Relaxed structures: Cs2TlCl5

A uniaxial stress strained Cs2TlCl5 along [110]. Positive strain is tensile. Indices refer to the conventional cell of the ordered crystal (I4mm). The atoms and the rest of the lattice relaxed, so that the only stress is the imposed one.

Cs2TlCl5 (I4mm), relaxed in PBEsol (VASP):
{"group": "I4mm", "cell": {"a": 7.694, "c": 9.634}, "sites": [["Cl", "2a", 0, 0, 0.0467], ["Cl", "8c", 0.2294, 0.2294, 0.7383], ["Cs", "4b", 0, 0.5, 0.4981], ["Tl", "2a", 0, 0, 0.791]]}

Cs2TlCl5 (I4mm), relaxed in r2SCAN (VASP):
{"group": "I4mm", "cell": {"a": 7.762, "c": 9.819}, "sites": [["Cl", "2a", 0, 0, 0.0418], ["Cl", "8c", 0.2285, 0.2285, 0.7397], ["Cs", "4b", 0, 0.5, 0.4983], ["Tl", "2a", 0, 0, 0.7902]]}

Cs2TlCl5 (I4mm), relaxed in LAK (VASP):
{"group": "I4mm", "cell": {"a": 7.738, "c": 9.689}, "sites": [["Cl", "2a", 0, 0, 0.0467], ["Cl", "8c", 0.2315, 0.2315, 0.739], ["Cs", "4b", 0, 0.5, 0.4972], ["Tl", "2a", 0, 0, 0.7901]]}

Cs2TlCl5 (I4mm), relaxed in r2SCAN0 (VASP):
{"group": "I4mm", "cell": {"a": 7.75, "c": 9.773}, "sites": [["Cl", "2a", 0, 0, 0.0408], ["Cl", "8c", 0.2265, 0.2265, 0.7395], ["Cs", "4b", 0, 0.5, 0.4988], ["Tl", "2a", 0, 0, 0.7908]]}

Cs2TlCl5 (I4mm), relaxed in LDA (SIESTA):
{"group": "I4mm", "cell": {"a": 7.376, "c": 9.421}, "sites": [["Cl", "2a", 0, 0, 0.052], ["Cl", "8c", 0.2401, 0.2401, 0.7388], ["Cs", "4b", 0, 0.5, 0.4954], ["Tl", "2a", 0, 0, 0.7893]]}

Cs2TlCl5 (I4mm), -1.5% uniaxial strain along [110], relaxed in HSE06 (VASP):
{"group": "Fmm2", "cell": {"a": 11.02, "b": 11.297, "c": 9.91}, "sites": [["Cl", "4a", 0, 0, 0.0385], ["Cl", "8c", 0, 0.224, 0.7461], ["Cl", "8d", 0.2225, 0, 0.7312], ["Cs", "8b", 0.25, 0.25, 0.0017], ["Tl", "4a", 0, 0, 0.7907]]}

Cs2TlCl5 (I4mm), -1.5% uniaxial strain along [110], relaxed in PBEsol (VASP):
{"group": "Fmm2", "cell": {"a": 10.718, "b": 10.912, "c": 9.708}, "sites": [["Cl", "4a", 0, 0, 0.0444], ["Cl", "8c", 0, 0.2302, 0.7411], ["Cl", "8d", 0.2313, 0, 0.7364], ["Cs", "8b", 0.25, 0.25, 0.4987], ["Tl", "4a", 0, 0, 0.7905]]}

Cs2TlCl5 (I4mm), -1.5% uniaxial strain along [110], relaxed in r2SCAN (VASP):
{"group": "Fmm2", "cell": {"a": 10.813, "b": 10.996, "c": 9.902}, "sites": [["Cl", "4a", 0, 0, 0.0393], ["Cl", "8c", 0, 0.2293, 0.7416], ["Cl", "8d", 0.2307, 0, 0.7387], ["Cs", "8b", 0.25, 0.25, 0.4988], ["Tl", "4a", 0, 0, 0.7897]]}

Cs2TlCl5 (I4mm), -1.5% uniaxial strain along [110], relaxed in LAK (VASP):
{"group": "Fmm2", "cell": {"a": 10.779, "b": 10.939, "c": 9.796}, "sites": [["Cl", "4a", 0, 0, 0.0434], ["Cl", "8c", 0, 0.2327, 0.7407], ["Cl", "8d", 0.2339, 0, 0.7386], ["Cs", "8b", 0.25, 0.25, 0.4979], ["Tl", "4a", 0, 0, 0.7894]]}

Cs2TlCl5 (I4mm), -1.5% uniaxial strain along [110], relaxed in r2SCAN0 (VASP):
{"group": "Fmm2", "cell": {"a": 10.797, "b": 10.991, "c": 9.845}, "sites": [["Cl", "4a", 0, 0, 0.0388], ["Cl", "8c", 0, 0.2275, 0.7423], ["Cl", "8d", 0.2281, 0, 0.7375], ["Cs", "8b", 0.25, 0.25, 0.4991], ["Tl", "4a", 0, 0, 0.7905]]}

Cs2TlCl5 (I4mm), -0.75% uniaxial strain along [110], relaxed in HSE06 (VASP):
{"group": "Fmm2", "cell": {"a": 11.104, "b": 11.21, "c": 9.894}, "sites": [["Cl", "4a", 0, 0, 0.0391], ["Cl", "8c", 0, 0.223, 0.7399], ["Cl", "8d", 0.2237, 0, 0.7379], ["Cs", "8b", 0.25, 0.25, 0.0007], ["Tl", "4a", 0, 0, 0.791]]}

Cs2TlCl5 (I4mm), -0.75% uniaxial strain along [110], relaxed in PBEsol (VASP):
{"group": "Fmm2", "cell": {"a": 10.8, "b": 10.891, "c": 9.672}, "sites": [["Cl", "4a", 0, 0, 0.0456], ["Cl", "8c", 0, 0.2298, 0.7396], ["Cl", "8d", 0.2304, 0, 0.7376], ["Cs", "8b", 0.25, 0.25, 0.4983], ["Tl", "4a", 0, 0, 0.7908]]}

Cs2TlCl5 (I4mm), -0.75% uniaxial strain along [110], relaxed in r2SCAN (VASP):
{"group": "Fmm2", "cell": {"a": 10.895, "b": 10.983, "c": 9.86}, "sites": [["Cl", "4a", 0, 0, 0.0406], ["Cl", "8c", 0, 0.2289, 0.7405], ["Cl", "8d", 0.2296, 0, 0.7393], ["Cs", "8b", 0.25, 0.25, 0.4985], ["Tl", "4a", 0, 0, 0.79]]}

Cs2TlCl5 (I4mm), -0.75% uniaxial strain along [110], relaxed in LAK (VASP):
{"group": "Fmm2", "cell": {"a": 10.861, "b": 10.941, "c": 9.743}, "sites": [["Cl", "4a", 0, 0, 0.045], ["Cl", "8c", 0, 0.2322, 0.7398], ["Cl", "8d", 0.2327, 0, 0.7388], ["Cs", "8b", 0.25, 0.25, 0.4975], ["Tl", "4a", 0, 0, 0.7898]]}

Cs2TlCl5 (I4mm), -0.75% uniaxial strain along [110], relaxed in r2SCAN0 (VASP):
{"group": "Fmm2", "cell": {"a": 10.879, "b": 10.974, "c": 9.807}, "sites": [["Cl", "4a", 0, 0, 0.0399], ["Cl", "8c", 0, 0.227, 0.7407], ["Cl", "8d", 0.2274, 0, 0.7387], ["Cs", "8b", 0.25, 0.25, 0.4989], ["Tl", "4a", 0, 0, 0.7907]]}

Cs2TlCl5 (I4mm), -0.75% uniaxial strain along [110], relaxed in LDA (SIESTA):
{"group": "Fmm2", "cell": {"a": 10.354, "b": 10.418, "c": 9.479}, "sites": [["Cl", "4a", 0, 0, 0.05], ["Cl", "8c", 0, 0.2408, 0.7394], ["Cl", "8d", 0.2415, 0, 0.7389], ["Cs", "8b", 0.25, 0.25, 0.4958], ["Tl", "4a", 0, 0, 0.7889]]}

Cs2TlCl5 (I4mm), +0.75% uniaxial strain along [110], relaxed in HSE06 (VASP):
{"group": "Fmm2", "cell": {"a": 11.149, "b": 11.272, "c": 9.845}, "sites": [["Cl", "4a", 0, 0, 0.9595], ["Cl", "8c", 0, 0.2225, 0.2586], ["Cl", "8d", 0.2221, 0, 0.2643], ["Cs", "8b", 0.25, 0.25, 0.4993], ["Tl", "4a", 0, 0, 0.2088]]}

Cs2TlCl5 (I4mm), +0.75% uniaxial strain along [110], relaxed in PBEsol (VASP):
{"group": "Fmm2", "cell": {"a": 10.87, "b": 10.963, "c": 9.598}, "sites": [["Cl", "4a", 0, 0, 0.9522], ["Cl", "8c", 0, 0.2283, 0.2609], ["Cl", "8d", 0.2289, 0, 0.2629], ["Cs", "8b", 0.25, 0.25, 0.002], ["Tl", "4a", 0, 0, 0.2088]]}

Cs2TlCl5 (I4mm), +0.75% uniaxial strain along [110], relaxed in r2SCAN (VASP):
{"group": "Fmm2", "cell": {"a": 10.971, "b": 11.06, "c": 9.779}, "sites": [["Cl", "4a", 0, 0, 0.9571], ["Cl", "8c", 0, 0.2274, 0.2598], ["Cl", "8d", 0.228, 0, 0.2613], ["Cs", "8b", 0.25, 0.25, 0.0019], ["Tl", "4a", 0, 0, 0.2096]]}

Cs2TlCl5 (I4mm), +0.75% uniaxial strain along [110], relaxed in LAK (VASP):
{"group": "Fmm2", "cell": {"a": 10.946, "b": 11.025, "c": 9.637}, "sites": [["Cl", "4a", 0, 0, 0.9517], ["Cl", "8c", 0, 0.2304, 0.2608], ["Cl", "8d", 0.2309, 0, 0.2619], ["Cs", "8b", 0.25, 0.25, 0.003], ["Tl", "4a", 0, 0, 0.2096]]}

Cs2TlCl5 (I4mm), +0.75% uniaxial strain along [110], relaxed in r2SCAN0 (VASP):
{"group": "Fmm2", "cell": {"a": 10.94, "b": 11.043, "c": 9.741}, "sites": [["Cl", "4a", 0, 0, 0.9583], ["Cl", "8c", 0, 0.2257, 0.2596], ["Cl", "8d", 0.2261, 0, 0.2618], ["Cs", "8b", 0.25, 0.25, 0.0013], ["Tl", "4a", 0, 0, 0.209]]}

Cs2TlCl5 (I4mm), +0.75% uniaxial strain along [110], relaxed in LDA (SIESTA):
{"group": "Fmm2", "cell": {"a": 10.448, "b": 10.511, "c": 9.358}, "sites": [["Cl", "4a", 0, 0, 0.9459], ["Cl", "8c", 0, 0.2387, 0.2614], ["Cl", "8d", 0.2394, 0, 0.262], ["Cs", "8b", 0.25, 0.25, 0.005], ["Tl", "4a", 0, 0, 0.2103]]}

Cs2TlCl5 (I4mm), +1.5% uniaxial strain along [110], relaxed in HSE06 (VASP):
{"group": "Fmm2", "cell": {"a": 11.114, "b": 11.356, "c": 9.829}, "sites": [["Cl", "4a", 0, 0, 0.9591], ["Cl", "8c", 0, 0.222, 0.2567], ["Cl", "8d", 0.2216, 0, 0.2667], ["Cs", "8b", 0.25, 0.25, 0.499], ["Tl", "4a", 0, 0, 0.2089]]}

Cs2TlCl5 (I4mm), +1.5% uniaxial strain along [110], relaxed in PBEsol (VASP):
{"group": "Fmm2", "cell": {"a": 10.859, "b": 11.044, "c": 9.564}, "sites": [["Cl", "4a", 0, 0, 0.9511], ["Cl", "8c", 0, 0.2273, 0.2602], ["Cl", "8d", 0.2285, 0, 0.2642], ["Cs", "8b", 0.25, 0.25, 0.0021], ["Tl", "4a", 0, 0, 0.2086]]}

Cs2TlCl5 (I4mm), +1.5% uniaxial strain along [110], relaxed in r2SCAN (VASP):
{"group": "Fmm2", "cell": {"a": 10.965, "b": 11.142, "c": 9.741}, "sites": [["Cl", "4a", 0, 0, 0.956], ["Cl", "8c", 0, 0.2264, 0.2593], ["Cl", "8d", 0.2276, 0, 0.2624], ["Cs", "8b", 0.25, 0.25, 0.002], ["Tl", "4a", 0, 0, 0.2094]]}

Cs2TlCl5 (I4mm), +1.5% uniaxial strain along [110], relaxed in LAK (VASP):
{"group": "Fmm2", "cell": {"a": 10.948, "b": 11.107, "c": 9.588}, "sites": [["Cl", "4a", 0, 0, 0.9502], ["Cl", "8c", 0, 0.2294, 0.2605], ["Cl", "8d", 0.2303, 0, 0.2628], ["Cs", "8b", 0.25, 0.25, 0.0033], ["Tl", "4a", 0, 0, 0.2094]]}

Cs2TlCl5 (I4mm), +1.5% uniaxial strain along [110], relaxed in r2SCAN0 (VASP):
{"group": "Fmm2", "cell": {"a": 10.925, "b": 11.125, "c": 9.711}, "sites": [["Cl", "4a", 0, 0, 0.9574], ["Cl", "8c", 0, 0.2248, 0.2588], ["Cl", "8d", 0.2257, 0, 0.263], ["Cs", "8b", 0.25, 0.25, 0.0014], ["Tl", "4a", 0, 0, 0.2089]]}

Cs2TlCl5 (I4mm), +1.5% uniaxial strain along [110], other dimensions held, relaxed in HSE06 (VASP):
{"group": "Fmm2", "cell": {"a": 11.188, "b": 11.356, "c": 9.87}, "sites": [["Cl", "4a", 0, 0, 0.9602], ["Cl", "8c", 0, 0.2215, 0.2573], ["Cl", "8d", 0.2207, 0, 0.2662], ["Cs", "8b", 0.25, 0.25, 0.4983], ["Tl", "4a", 0, 0, 0.2089]]}

Cs2TlCl5 (I4mm), +1.5% uniaxial strain along [110], other dimensions held, relaxed in PBEsol (VASP):
{"group": "Fmm2", "cell": {"a": 10.881, "b": 11.044, "c": 9.633}, "sites": [["Cl", "4a", 0, 0, 0.953], ["Cl", "8c", 0, 0.2273, 0.2602], ["Cl", "8d", 0.2282, 0, 0.2639], ["Cs", "8b", 0.25, 0.25, 0.0014], ["Tl", "4a", 0, 0, 0.2089]]}

Cs2TlCl5 (I4mm), +1.5% uniaxial strain along [110], other dimensions held, relaxed in r2SCAN (VASP):
{"group": "Fmm2", "cell": {"a": 10.978, "b": 11.142, "c": 9.813}, "sites": [["Cl", "4a", 0, 0, 0.9578], ["Cl", "8c", 0, 0.2264, 0.259], ["Cl", "8d", 0.2274, 0, 0.2624], ["Cs", "8b", 0.25, 0.25, 0.0013], ["Tl", "4a", 0, 0, 0.2095]]}

Cs2TlCl5 (I4mm), +1.5% uniaxial strain along [110], other dimensions held, relaxed in LAK (VASP):
{"group": "Fmm2", "cell": {"a": 10.943, "b": 11.107, "c": 9.688}, "sites": [["Cl", "4a", 0, 0, 0.9528], ["Cl", "8c", 0, 0.2295, 0.2601], ["Cl", "8d", 0.2305, 0, 0.2626], ["Cs", "8b", 0.25, 0.25, 0.0025], ["Tl", "4a", 0, 0, 0.2096]]}

Cs2TlCl5 (I4mm), +1.5% uniaxial strain along [110], other dimensions held, relaxed in r2SCAN0 (VASP):
{"group": "Fmm2", "cell": {"a": 10.961, "b": 11.125, "c": 9.774}, "sites": [["Cl", "4a", 0, 0, 0.9589], ["Cl", "8c", 0, 0.2246, 0.2588], ["Cl", "8d", 0.2252, 0, 0.2628], ["Cs", "8b", 0.25, 0.25, 0.0009], ["Tl", "4a", 0, 0, 0.2089]]}

Cs2TlCl5 (I4mm), +1.5% uniaxial strain along [110], other dimensions held, relaxed in LDA (SIESTA):
{"group": "Fmm2", "cell": {"a": 10.432, "b": 10.589, "c": 9.419}, "sites": [["Cl", "4a", 0, 0, 0.9471], ["Cl", "8c", 0, 0.2377, 0.2608], ["Cl", "8d", 0.2392, 0, 0.2625], ["Cs", "8b", 0.25, 0.25, 0.0045], ["Tl", "4a", 0, 0, 0.2101]]}
